Relaxed structures: BaWO4

In BaWO4, one O atom in 16 was replaced by Si or Ge. All runs used one cell of 24 atoms, in which the atoms and the lattice relaxed.

Si substituting for O in BaWO4 (C2/c), 1 in 16, relaxed in HSE06:
24
Lattice="2.7915 -3.3546 7.0735 -2.6969 2.5754 6.6756 -5.2694 -5.7085 0.3207" pbc="T T T"
W -2.713 -2.948 0.273
Ba -0.246 -0.231 0.26
O -3.923 -3.736 1.315
O -1.332 0.628 2.605
W -2.78 -5.609 3.477
W -2.422 -0.171 3.742
O -3.377 -4.05 4.179
O -1.499 -1.346 4.801
Si -2.468 -6.985 5.404
O 1.099 -1.651 5.554
O -4.704 -1.533 5.783
O -5.91 -4.69 6.159
W -0.076 -0.518 6.511
O -0.357 -4.707 6.677
Ba -2.806 -3.438 6.669
O -1.227 -1.337 7.582
O -4.098 -5.657 7.933
O -4.013 0.013 7.984
O -6.757 -3.95 9.299
O -3.835 -2.906 9.491
O -0.803 -4.352 9.824
Ba -2.329 -0.604 10.024
Ba -2.678 -6.038 10.449
O -0.52 -2.227 11.623

Si substituting for O in BaWO4 (C2/c), 1 in 16, relaxed in PBEsol:
24
Lattice="2.6988 -3.2923 6.8179 -2.6921 2.682 6.5406 -5.1155 -5.6925 0.2754" pbc="T T T"
W -2.682 -2.972 0.175
Ba -0.3 -0.296 0.209
O -3.829 -3.81 1.28
O -3.992 -6.497 2.535
O -1.354 0.598 2.49
W -2.69 -5.523 3.304
W -2.459 -0.164 3.646
O -3.247 -3.97 4.07
O -1.488 -1.316 4.726
Si -2.297 -6.902 5.218
O 1.126 -1.562 5.471
O -4.566 -1.411 5.55
O -5.816 -4.571 5.871
W -0.1 -0.391 6.336
O -0.335 -4.594 6.389
Ba -2.701 -3.278 6.557
O -1.219 -1.177 7.476
O -3.964 -5.429 7.686
O -3.976 0.095 7.781
O -3.745 -2.726 9.15
O -0.908 -4.305 9.442
Ba -2.386 -0.436 9.846
Ba -2.7 -6.023 10.132
O -0.639 -2.093 11.2

Si substituting for O in BaWO4 (C2/c), 1 in 16, relaxed in r2SCAN:
24
Lattice="2.7579 -3.3001 6.9222 -2.6928 2.6639 6.6058 -5.2101 -5.719 0.2664" pbc="T T T"
W -2.709 -2.965 0.198
Ba -0.277 -0.28 0.226
O -3.889 -3.783 1.27
O -1.364 0.614 2.521
O -4.051 -6.505 2.565
W -2.733 -5.57 3.349
W -2.466 -0.171 3.662
O -3.266 -3.992 4.08
O -1.51 -1.311 4.75
Si -2.386 -6.941 5.27
O 1.128 -1.573 5.518
O -4.634 -1.442 5.641
O -5.843 -4.606 5.962
W -0.067 -0.41 6.427
O -0.322 -4.62 6.482
Ba -2.748 -3.318 6.612
O -1.221 -1.2 7.524
O -4.035 -5.519 7.791
O -4.01 0.072 7.868
O -3.783 -2.812 9.264
O -0.867 -4.31 9.57
Ba -2.394 -0.495 9.959
Ba -2.695 -6.031 10.261
O -0.58 -2.136 11.367

Si substituting for O in BaWO4 (C2/c), 1 in 16, relaxed in r2SCAN+rVV10:
24
Lattice="2.7108 -3.2383 6.7616 -2.6837 2.7162 6.5159 -5.1383 -5.692 0.2288" pbc="T T T"
W -2.695 -2.972 0.153
Ba -0.243 -0.348 0.189
O -3.819 -3.844 1.258
O -1.338 -2.563 1.255
O -4.065 -6.43 2.579
W -2.702 -5.48 3.25
W -2.504 -0.17 3.527
O -3.103 -3.859 3.977
O -1.496 -1.241 4.637
Si -2.328 -6.838 5.171
O 1.135 -1.557 5.479
O -4.544 -1.362 5.522
O -5.694 -4.499 5.779
O -0.304 -4.547 6.265
W -0.056 -0.338 6.32
Ba -2.685 -3.246 6.533
O -1.267 -1.051 7.403
O -3.978 -5.423 7.671
O -3.752 -2.726 9.052
O 1.283 -2.634 9.123
O -0.987 -4.235 9.296
Ba -2.471 -0.418 9.865
Ba -2.714 -6.009 10.082
O -0.59 -2.032 11.077

Ge substituting for O in BaWO4 (C2/c), 1 in 16, relaxed in HSE06:
24
Lattice="2.8954 -3.2882 7.0153 -2.698 2.6153 6.6228 -5.3728 -5.7104 0.2433" pbc="T T T"
Ba -0.158 -0.305 0.216
W -2.732 -2.938 0.27
O -3.947 -3.745 1.295
W -2.813 -5.538 3.378
W -2.549 -0.206 3.553
O -3.415 -4.018 4.139
O -1.683 -1.402 4.583
Ge -2.346 -6.929 5.326
O 1.078 -1.608 5.603
O -4.772 -1.498 5.724
O -5.876 -4.692 6.021
O -0.3 -4.668 6.553
Ba -2.725 -3.305 6.616
W 0.095 -0.417 6.608
O -1.161 -1.212 7.575
O -4.028 0.084 7.914
O -4.066 -5.508 7.955
O -6.796 -3.869 9.186
O -3.897 -2.731 9.303
O 1.48 -2.723 9.441
O -0.923 -4.245 9.612
Ba -2.34 -0.491 10.017
Ba -2.646 -6.09 10.347
O -0.41 -2.161 11.461

Ge substituting for O in BaWO4 (C2/c), 1 in 16, relaxed in PBEsol:
24
Lattice="2.7447 -3.2641 6.7996 -2.716 2.6884 6.5274 -5.1828 -5.6934 0.2625" pbc="T T T"
W -2.678 -2.958 0.223
Ba -0.273 -0.295 0.192
O -3.831 -3.813 1.312
O -4.035 -6.456 2.53
W -2.72 -5.477 3.264
W -2.516 -0.179 3.594
O -3.262 -3.947 4.076
O -1.571 -1.316 4.684
Ge -2.217 -6.898 5.181
O 1.056 -1.577 5.467
O -4.644 -1.401 5.567
O -5.837 -4.568 5.811
W -0.068 -0.366 6.346
O -0.319 -4.58 6.377
Ba -2.691 -3.256 6.556
O -1.237 -1.131 7.454
O -4.015 -5.406 7.699
O -3.993 0.134 7.795
O -3.812 -2.65 9.075
O 1.339 -2.688 9.232
O -0.958 -4.282 9.397
Ba -2.384 -0.399 9.844
Ba -2.696 -6.063 10.113
O -0.615 -2.076 11.166

Ge substituting for O in BaWO4 (C2/c), 1 in 16, relaxed in r2SCAN:
24
Lattice="2.8292 -3.2422 6.8682 -2.7097 2.6902 6.5664 -5.3048 -5.7212 0.2182" pbc="T T T"
W -2.718 -2.953 0.225
Ba -0.212 -0.322 0.191
O -3.907 -3.786 1.278
O -4.108 -6.45 2.534
W -2.773 -5.504 3.275
W -2.571 -0.198 3.522
O -3.295 -3.962 4.068
O -1.649 -1.338 4.593
Ge -2.289 -6.917 5.195
O 1.078 -1.555 5.533
O -4.712 -1.421 5.623
O -5.836 -4.602 5.841
O -0.288 -4.587 6.388
W 0.039 -0.336 6.471
Ba -2.696 -3.239 6.583
O -1.21 -1.093 7.487
O -4.058 -5.424 7.802
O -4.04 0.139 7.846
O -3.866 -2.67 9.115
O 1.375 -2.666 9.245
O -0.986 -4.229 9.416
Ba -2.402 -0.415 9.944
Ba -2.69 -6.085 10.193
O -0.515 -2.084 11.247

Ge substituting for O in BaWO4 (C2/c), 1 in 16, relaxed in r2SCAN+rVV10:
24
Lattice="2.7736 -3.197 6.7431 -2.7037 2.7141 6.4953 -5.2359 -5.6901 0.2059" pbc="T T T"
W -2.699 -2.956 0.197
Ba -0.203 -0.357 0.169
O -3.842 -3.835 1.279
O -1.342 -2.527 1.281
O -4.129 -6.383 2.564
W -2.757 -5.424 3.205
W -2.573 -0.191 3.445
O -3.176 -3.848 3.993
O -1.607 -1.278 4.539
Ge -2.25 -6.828 5.12
O 1.076 -1.556 5.495
O -4.628 -1.371 5.536
O -5.744 -4.52 5.713
O -0.282 -4.529 6.231
W 0.013 -0.304 6.366
Ba -2.66 -3.204 6.523
O -1.258 -1.005 7.391
O -4.031 -5.358 7.7
O -3.845 -2.624 8.962
O 1.286 -2.61 9.024
O -1.047 -4.186 9.22
Ba -2.458 -0.381 9.863
Ba -2.714 -6.038 10.047
O -0.551 -2.017 11.033
